Relaxed structures: Ba2Mg3Pt2

Films of Ba2Mg3Pt2 with (110) faces were cut to different thicknesses. Each has the bulk's composition, and bare surfaces. Indices refer to the conventional cell of the ordered crystal (C2/m). The in-plane lattice was held at the bulk's, and all atoms relaxed.

Ba2Mg3Pt2 (C2/m), relaxed in PBEsol (VASP):
{"group": "C2/m", "cell": {"a": 11.476, "b": 4.345, "c": 8.03, "beta": 116.77}, "sites": [["Ba", "4i", 0.14, 0.5, 0.777], ["Mg", "2a", 0, 0, 0], ["Mg", "4i", 0.1514, 0, 0.4297], ["Pt", "4i", 0.138, 0.5, 0.2129]]}

The (110) surface of Ba2Mg3Pt2 (C2/m), 4.0 Å film, relaxed in r2SCAN (VASP):
7
Lattice="6.271 0.0283 0 -2.7776 7.3279 0 0 0 15.8942" pbc="T T F"
Ba 1.593 1.532 6.088
Pt 3.742 6.379 7.379
Mg -1.447 3.95 7.64
Mg 4.705 0.74 7.947
Mg 1.808 4.829 8.254
Pt 2.89 2.427 8.515
Ba -1.233 7.246 9.806

The (110) surface of Ba2Mg3Pt2 (C2/m), 4.0 Å film, relaxed in PBEsol (VASP):
7
Lattice="6.1351 -0.0008 0 -2.7513 7.2842 0 0 0 15.8942" pbc="T T F"
Ba 1.553 1.533 6.102
Pt 3.683 6.316 7.355
Mg -1.402 3.908 7.667
Mg 4.599 0.712 7.947
Mg 1.715 4.801 8.227
Pt 2.765 2.392 8.539
Ba -1.241 7.176 9.792

The (110) surface of Ba2Mg3Pt2 (C2/m), 8.0 Å film, relaxed in r2SCAN (VASP):
14
Lattice="6.271 0.0283 0 -2.7776 7.3279 0 0 0 19.8906" pbc="T T F"
Ba 1.515 1.856 6.329
Pt 3.536 6.559 6.959
Mg 4.55 4.082 7.258
Mg 4.596 0.723 8.254
Mg 2.013 5.1 8.526
Pt 3.089 2.722 9.072
Ba -1.242 6.71 9.529
Ba 0.036 2.78 10.362
Pt 1.977 6.796 10.818
Mg 3.052 4.418 11.364
Mg 3.247 1.468 11.636
Mg 0.515 5.436 12.633
Pt 1.529 2.959 12.931
Ba 0.057 0.306 13.562

The (110) surface of Ba2Mg3Pt2 (C2/m), 8.0 Å film, relaxed in PBEsol (VASP):
14
Lattice="6.1351 -0.0008 0 -2.7513 7.2842 0 0 0 19.8906" pbc="T T F"
Ba 1.529 1.837 6.372
Pt 3.52 6.48 6.966
Mg 4.537 4.02 7.311
Mg 4.531 0.692 8.208
Mg 1.929 5.028 8.508
Pt 3.006 2.657 9.102
Ba -1.225 6.686 9.537
Ba 0.002 2.737 10.354
Pt 1.906 6.765 10.788
Mg 2.983 4.394 11.383
Mg 3.132 1.445 11.682
Mg 0.375 5.401 12.58
Pt 1.391 2.941 12.924
Ba -0.001 0.301 13.519

The (110) surface of Ba2Mg3Pt2 (C2/m), 12.0 Å film, relaxed in r2SCAN (VASP):
21
Lattice="6.271 0.0283 0 -2.7776 7.3279 0 0 0 23.887" pbc="T T F"
Ba 1.488 1.863 6.312
Pt 3.559 6.523 6.92
Mg 4.54 4.048 7.31
Mg 4.604 0.783 8.101
Mg 1.949 5.105 8.425
Pt 2.993 2.697 9.079
Ba -1.236 6.767 9.498
Ba -0.084 2.845 10.433
Pt 1.87 6.93 10.6
Mg 2.877 4.462 11.205
Mg 3.138 1.451 11.944
Mg 0.622 5.767 12.682
Pt 1.629 3.299 13.287
Ba 0.09 0.028 13.454
Ba 4.735 3.462 14.389
Pt 3.284 0.205 14.808
Mg 1.55 5.125 15.462
Mg 1.673 2.118 15.786
Mg -1.041 6.181 16.577
Pt -0.06 3.706 16.967
Ba 4.788 1.038 17.575

The (110) surface of Ba2Mg3Pt2 (C2/m), 12.0 Å film, relaxed in PBEsol (VASP):
21
Lattice="6.1351 -0.0008 0 -2.7513 7.2842 0 0 0 23.887" pbc="T T F"
Ba 1.527 1.828 6.386
Pt 3.566 6.436 6.96
Mg 4.545 3.977 7.39
Mg 4.566 0.74 8.1
Mg 1.891 5.019 8.437
Pt 2.951 2.612 9.155
Ba -1.203 6.728 9.53
Ba -0.069 2.801 10.46
Pt 1.838 6.883 10.602
Mg 2.85 4.435 11.235
Mg 3.064 1.425 11.944
Mg 0.526 5.699 12.652
Pt 1.538 3.251 13.285
Ba 0.061 0.05 13.427
Ba 4.579 3.407 14.357
Pt 3.177 0.238 14.732
Mg 1.486 5.115 15.45
Mg 1.561 2.111 15.787
Mg -1.169 6.157 16.497
Pt -0.189 3.698 16.927
Ba 4.601 1.022 17.501
